Monoclinic CdZn6O7 from first principles

The starting structure is that of ZnO (F-43m), with 1/7 of the Zn replaced by Cd in one ordered arrangement.

Method
The geometry is from HSE06 (our DFT code, 420 eV cutoff) under symmetry constraints. Values from the machine-learned potential MACE-MPA-0+D3(BJ) and PBEsol (our DFT code) follow a separate relaxation.

Computing times, on virtual CPUs of a shared AMD EPYC server
Method | k-points | One run
HSE06 (our DFT code) | 6×6×4 | 2.2 min on 4 CPUs
PBEsol (our DFT code) | 6×6×4 | 58 s on 1 CPU
r2SCAN (our DFT code) | 6×6×4 | 2.1 min on 1 CPU
r2SCAN (our DFT code, second run) | 6×6×4 | 71 s on 1 CPU
MS-PBEl (VASP) | 6×6×4 | not given
HISS (our DFT code) | 3×3×2 | 84 s on 1 CPU
MACE-MPA-0+D3(BJ) | n/a | under 1 s on 1 CPU
One run is the wall time to compute the 14-atom cell from scratch, at fixed geometry with those k-points, plus any analysis of its bands, orbitals and charges, which differs between methods. Semilocal runs correct the energies, forces and stresses of HISS (our DFT code) for a coarse k-mesh, and a single run's time leaves them out.

Structure
The crystal is monoclinic (C2). Its primitive cell in extended XYZ format, in Å:
14
Lattice="5.1746 -2.3232 -0.0044 5.1746 2.3232 -0.0044 -1.0411 0 7.2613" pbc="T T T"
O 8.676 -0.047 0.56
O 4.654 2.114 3.626
O 0.632 -0.047 6.693
O 2.56 -0.168 2.592
O 3.613 -0.258 5.562
O 5.695 -0.258 1.69
O 6.748 -0.168 4.661
Zn 2.066 -1.32 6.191
Zn 4.1 -1.332 2.138
Zn 5.209 -1.332 5.114
Zn 7.242 -1.32 1.062
Zn 3.09 0.988 4.116
Zn 6.218 0.988 3.137
Cd 5.175 1.001 -0.004

Zn has 4 O at 1.97 to 1.99 Å; Cd has 4 O at 2.17 to 2.18 Å.

Properties
Property | Method and value
Formation energy (eV/atom) | HSE06 gives −1.448, MACE-MPA-0+D3(BJ) gives −1.504, PBEsol gives −1.389
Bulk modulus (GPa) | MACE-MPA-0+D3(BJ) gives 129, PBEsol gives 138
Shear modulus (GPa) | MACE-MPA-0+D3(BJ) gives 35, PBEsol gives 35

Stability
At 0 K, PBEsol finds no imaginary vibration at the zone centre.